Computed properties of Bi7AsS4 (P3m1)

Bi7AsS4 was built from Bi7AsSe4 (P3m1; itself made from Bi2Se by substitution) by replacing Se by S.

We optimised the atoms and lattice with plane-wave PBE+D3(BJ) in GPAW, keeping the symmetry.

Computing times, on virtual CPUs of a shared server
Method | k-points | One run
PBE+D3(BJ) (GPAW) | 8×8×1 | 1.8 min on 4 CPUs
r2SCAN+rVV10 (VASP) | 8×8×1 | not given
One run is the wall time to compute the 12-atom cell from scratch, at fixed geometry with those k-points, plus any analysis of its bands, orbitals and charges, which differs between methods.

The density of states is a broadened average over interpolated bands, and can be 20% or more from the value at the Fermi level itself. The formation energy's elemental references include the S8 molecule.

Property | PBE+D3(BJ)
Formation energy (eV/atom) | −0.205
Volume per atom (Å³) | 27.34
Density of states within 0.4 eV of E_F (states/eV per atom) | 0.35

It has no band gap in PBE+D3(BJ), and the states at the Fermi level are mainly Bi p and S p.

The crystal is trigonal (P3m1). Its primitive cell in POSCAR format:
Bi7AsS4
1.0
3.4906 0 -2.0153
-3.4906 0 -2.0153
0 23.3226 0
As S Bi
1 4 7
Direct
0 0 0.1349
0.3333 0.6667 0.2212
0.6667 0.3333 0.7759
0 0 0.6374
0 0 0.3593
0.3333 0.6667 0.449
0.6667 0.3333 0.54
0.3333 0.6667 0.7052
0.6667 0.3333 0.2875
0.3333 0.6667 0.9527
0.6667 0.3333 0.0698
0 0 0.867